Ti7CoSi8 (Pm)

This crystal was built from Ti7NiSi8 (Pm; itself made from TiSi by substitution) by replacing Ni by Co.

Structure relaxed by PBEsol in the program VASP. Also run on that structure: r2SCAN (VASP). Relaxed separately: the machine-learned potential MACE-MPA-0.

Computing times, on virtual CPUs of a shared server
Method | k-points | One run
PBEsol (VASP) | 5×8×3 | 2.7 min on 4 CPUs
r2SCAN (VASP) | 5×8×3 | 4.3 min on 12 CPUs
MACE-MPA-0 | n/a | under 1 s on 1 CPU
One run is the wall time to compute the 16-atom cell from scratch, at fixed geometry with those k-points, plus any analysis of its bands, orbitals and charges, which differs between methods.

The density of states is a broadened average over interpolated bands, and can be 20% or more from the value at the Fermi level itself. The properties listed below are for a state with no moment on Co.

Property | Method and value
Formation energy (eV/atom) | PBEsol gives −0.740, MACE-MPA-0 gives −0.674
Volume per atom (Å³) | PBEsol gives 14.10, MACE-MPA-0 gives 14.30
Bulk modulus (GPa) | MACE-MPA-0 gives 148
Density of states within 0.4 eV of E_F (states/eV per atom) | PBEsol gives 0.58, r2SCAN gives 0.53

It has no band gap in PBEsol, and the states at the Fermi level are mainly Ti d.

At 0 K, MACE-MPA-0 finds no imaginary vibration in a supercell of 64 atoms.

The crystal is monoclinic (Pm). Its primitive cell in extended XYZ format, in Å:
16
Lattice="0 6.3168 0.0544 3.6371 0 0 0 0.2969 -9.8183" pbc="T T T"
Si 0 3.75 -4.147
Si 1.819 2.842 -0.692
Si 1.819 6.036 -1.764
Si 0 0.207 -3.304
Si 0 3.689 -9.057
Si 1.819 3.153 -5.548
Si 1.819 6.257 -6.506
Si 0 0.529 -8.058
Ti 0 4.271 -1.721
Ti 1.819 2.107 -3.096
Ti 0 1.062 -0.689
Ti 0 4.514 -6.678
Ti 1.819 2.308 -7.923
Ti 1.819 5.49 -9.143
Ti 0 1.388 -5.531
Co 1.819 5.308 -4.255